Relaxed structures: Pb2ClI3

One point defect at a time was put into Pb2ClI3: I vacancy (site 4 of 6); H interstitial. The perfect cell has 36 atoms. Its lattice was held, and the atoms relaxed.

Pb2ClI3 (P3m1), relaxed in PBE+D3(BJ) (Quantum ESPRESSO):
{"group": "P3m1", "cell": {"a": 4.508, "c": 26.516}, "sites": [["Cl", "1a", 0, 0, 0.321], ["Cl", "1b", "1/3", "2/3", 0.5553], ["I", "1a", 0, 0, 0.0757], ["I", "1b", "1/3", "2/3", 0.8093], ["I", "1c", "2/3", "1/3", 0.1972], ["I", "1c", "2/3", "1/3", 0.4316], ["I", "1c", "2/3", "1/3", 0.6648], ["I", "1c", "2/3", "1/3", 0.9312], ["Pb", "1a", 0, 0, 0.5041], ["Pb", "1a", 0, 0, 0.7368], ["Pb", "1b", "1/3", "2/3", 0.0033], ["Pb", "1b", "1/3", "2/3", 0.2698]]}

A neutral I vacancy (site 4 of 6) in Pb2ClI3 (P3m1), 36-atom cell, spin-polarized, relaxed in PBE+D3(BJ) (Quantum ESPRESSO):
{"group": "P31m", "cell": {"a": 7.808, "c": 26.516}, "sites": [["Cl", "1a", 0, 0, 0.6816], ["Cl", "2b", "1/3", "2/3", 0.6816], ["Cl", "3c", 0, 0.6674, 0.4451], ["I", "2b", "1/3", "2/3", 0.9268], ["I", "3c", 0, 0.3305, 0.8059], ["I", "3c", 0, 0.334, 0.5691], ["I", "3c", 0, 0.3358, 0.3339], ["I", "3c", 0, 0.3542, 0.0652], ["I", "3c", 0, 0.6698, 0.1891], ["Pb", "1a", 0, 0, 0.2627], ["Pb", "1a", 0, 0, 0.4966], ["Pb", "2b", "1/3", "2/3", 0.2612], ["Pb", "2b", "1/3", "2/3", 0.4962], ["Pb", "3c", 0, 0.6666, 0.7329], ["Pb", "3c", 0, 0.7017, 0.9933]]}

A neutral H interstitial in Pb2ClI3 (P3m1), 36-atom cell, spin-polarized, relaxed in PBE+D3(BJ) (Quantum ESPRESSO):
37
Lattice="0 7.8078 0 -6.7617 -3.9039 0 0 0 26.5158" pbc="T T T"
I -2.178 -1.235 1.69
I -4.465 2.727 1.69
I -0.084 2.615 2.054
H -1.003 2.084 3.557
I -4.585 -2.583 5.119
I -2.401 1.278 5.099
I -0.075 5.221 5.119
Pb -0.078 0.007 7.04
Pb -2.34 3.924 7.04
Pb -4.62 -0.004 7.072
I -2.328 -1.312 8.94
I -4.607 2.635 8.94
I -0.141 2.582 8.967
Cl -4.569 -2.555 11.794
Cl -2.346 1.309 11.795
Cl -0.043 5.22 11.794
Pb -0.062 0.026 13.136
Pb -2.315 3.929 13.136
Pb -4.571 0.024 13.185
I -2.288 -1.29 15.063
I -0.085 2.615 15.066
I -4.568 2.658 15.063
Cl -4.488 0.072 17.938
Cl -6.759 -3.837 17.951
Cl -2.248 3.965 17.951
Pb -4.5 -2.531 19.297
Pb -6.748 1.363 19.297
Pb -2.242 1.369 19.312
I -6.743 -1.23 21.233
I -2.232 -1.244 21.217
I -4.5 2.685 21.217
I -4.365 0.143 24.329
I -6.698 -3.838 24.433
I -2.218 4.018 24.433
Pb -4.53 -2.389 26.324
Pb -6.641 1.266 26.324
Pb -2.198 1.394 26.293
